Crystal record: LaBiH2I4 (C2/m)

LaBiH2I4 was derived from LaHBr2 (P63/mmc) by replacing Br by I, then replacing 50% of the La by Sc in an ordered pattern, then replacing Sc by Bi.

Structure relaxed by rVV10 in a DFT program. Also run on that structure: the hybrid HSE06+D3(BJ).

Computing times, on virtual CPUs of a shared AMD EPYC server
Method | k-points | One run
rVV10 | 6×4×6 | 77 s on 4 CPUs
r2SCAN+D3(BJ) | 6×4×6 | 69 s on 2 CPUs
HSE06+D3(BJ) | 4×2×4 | 81 s on 4 CPUs
HSE03 | 4×2×4 | 76 s on 4 CPUs
One run is the wall time to compute the 16-atom cell from scratch, at fixed geometry with those k-points, plus any analysis of its bands, orbitals and charges, which differs between methods. Semilocal runs correct the energies, forces and stresses of HSE06+D3(BJ) and HSE03 for a coarse k-mesh, and a single run's time leaves them out.

A machine-learned potential finds that this structure, once disturbed, distorts and gains at least 17 meV per atom. Spin-orbit coupling is left out of the properties listed below, though the crystal holds Bi and I. The formation energy's elemental references include the I2 molecule. The HSE06+D3(BJ) k-mesh is coarse, which can put its gap about 0.05 eV off. The geometry comes from the rVV10 functional, which tends to make lattice constants too large, by up to about 3%.

data_LaBiH2I4
_symmetry_space_group_name_H-M 'C2/m'
_symmetry_Int_Tables_number 12
_cell_length_a 32.049
_cell_length_b 4.183
_cell_length_c 7.241
_cell_angle_alpha 90
_cell_angle_beta 103.05
_cell_angle_gamma 90
loop_
_atom_site_label
_atom_site_fract_x
_atom_site_fract_y
_atom_site_fract_z
H1 0.1251 0 0.7957
H2 0.625 0 0.2811
I1 0.0532 0 0.3869
I2 0.4471 0 0.1145
I3 0.6975 0 0.0303
I4 0.1966 0 0.5297
Bi1 0.125 0 0.122
La1 0.375 0 0.3743

Property | Method and value
Band gap (eV) | rVV10 gives 1.76, HSE06+D3(BJ) gives 2.38
Formation energy (eV/atom) | rVV10 gives −0.957
Volume per atom (Å³) | rVV10 gives 29.55
Harmonic-mean electron mass (m_e) | rVV10 gives 0.505, HSE06+D3(BJ) gives 0.517

In rVV10 the gap is indirect; the valence edge is mainly I p and H s; the conduction edge is mainly Bi p and I p.

At 0 K, the machine-learned potential PET-OMat-S+D3(BJ) finds it unstable, with imaginary vibration at the zone centre (down to 177i cm⁻¹).